Computed properties of Co2Pd3Ni3 (Pmmm)

Co2Pd3Ni3 was built from Fe2Pd3Ni3 (Pmmm) by replacing Fe by Co.

We optimised the atoms and lattice with plane-wave PBEsol, keeping the symmetry. For comparison we relaxed it with the machine-learned potential SevenNet-l3i5 and r2SCAN.

Computing times, on virtual CPUs of a shared AMD EPYC server
Method | k-points | One run
PBEsol | 10×9×5 | 84 s on 1 CPU
r2SCAN | 10×9×5 | 97 s on 1 CPU
HISS | 8×7×4 | 2 min on 8 CPUs
SevenNet-l3i5 | n/a | under 1 s on 1 CPU
One run is the wall time to compute the 8-atom cell from scratch, at fixed geometry with those k-points, plus any analysis of its bands, orbitals and charges, which differs between methods.

The density of states is a broadened average over interpolated bands, and can be 20% or more from the value at the Fermi level itself. Bulk Co2Pd3Ni3 was computed with parallel spins. At its relaxed geometry under PBEsol, one antiparallel start ends about 35 meV per magnetic atom higher, and no other order was tried.

The crystal is orthorhombic (Pmmm). Its primitive cell in extended XYZ format, in Å:
8
Lattice="-3.6022 0 0 0 -3.6775 0 0 0 7.3231" pbc="T T T"
Co 0 0 1.756
Co 0 0 5.567
Ni -1.801 0 0
Ni 0 -1.839 0
Ni 0 -1.839 3.662
Pd -1.801 0 3.662
Pd -1.801 -1.839 1.759
Pd -1.801 -1.839 5.564

Property | Method and value
Formation energy (eV/atom) | PBEsol gives 0.068, SevenNet-l3i5 gives 0.049, r2SCAN gives 0.034
Spin moment per atom (μB) | PBEsol gives 0.87, r2SCAN gives 0.94
Volume per atom (Å³) | PBEsol gives 12.13, SevenNet-l3i5 gives 12.81, r2SCAN gives 12.53
Bulk modulus (GPa) | PBEsol gives 215, SevenNet-l3i5 gives 186, r2SCAN gives 192
Density of states at E_F (states/eV per atom) | PBEsol gives 1.49, r2SCAN gives 1.14

It has no band gap in PBEsol, and the states at the Fermi level are mainly Co d and Ni d.

At 0 K, PBEsol finds no imaginary vibration at the zone centre, though SevenNet-l3i5 finds it unstable, with imaginary vibration in a supercell of 32 atoms (down to 26i cm⁻¹). In PBEsol it is unstable against its elements.